Monoclinic Pb3ZnS2Se2 from first principles

Pb3ZnS2Se2 was modelled from Cd3ZnS2Se2 (Cm; itself made from CdS by substitution) by replacing Cd by Pb.

Structure relaxed by r2SCAN in the program VASP. Also run on that structure: the hybrid HSE03 (VASP). Relaxed separately: PBEsol (Quantum ESPRESSO).

Computing times, on virtual CPUs of a shared Intel Xeon server
Method | k-points | One run
r2SCAN (VASP) | 6×4×6 | not given
r2SCAN (GPAW) | 6×4×6 | 12 min on 8 CPUs
PBEsol (Quantum ESPRESSO) | 6×4×6 | not given
r2SCAN+rVV10 (VASP) | 6×4×6 | not given
HSE03 (VASP) | 4×2×4 | not given
One run is the wall time to compute the 8-atom cell from scratch, at fixed geometry with those k-points, plus any analysis of its bands, orbitals and charges, which differs between methods.

The cell's proportions changed by 42% as it relaxed. Spin-orbit coupling is left out of the properties listed below, though the crystal holds Pb. The formation energy's elemental references include the S8 molecule.

Property | r2SCAN | HSE03 | PBEsol
Band gap (eV) | 1.21 | 1.35 | 0.74
Formation energy (eV/atom) | −0.591 | n/a | −0.435
Volume per atom (Å³) | 31.73 | n/a | 30.43
Harmonic-mean electron mass (m_e) | 0.366 | n/a | 0.331
Harmonic-mean hole mass (m_e) | 0.64 | n/a | 0.58

In r2SCAN the gap is indirect; the valence edge is mainly Se p and S p.

At 0 K, local-orbital LDA in the program SIESTA finds it unstable, with imaginary vibration at the zone centre (down to 26i cm⁻¹).

data_Pb3ZnS2Se2
_symmetry_space_group_name_H-M 'Cm'
_symmetry_Int_Tables_number 8
_cell_length_a 14.904
_cell_length_b 4.077
_cell_length_c 9.722
_cell_angle_alpha 90
_cell_angle_beta 120.73
_cell_angle_gamma 90
loop_
_atom_site_label
_atom_site_fract_x
_atom_site_fract_y
_atom_site_fract_z
S1 0.9453 0 0.5672
S2 0.6771 0 0.9789
Zn1 0.0114 0 0.3944
Se1 0.2059 0 0.5481
Se2 0.4693 0 0.2319
Pb1 0.7073 0 0.3467
Pb2 0.2729 0 0.923
Pb3 0.4648 0 0.7638

Zn has 1 S at 2.34 and 3 Se at 2.46 to 2.49 Å.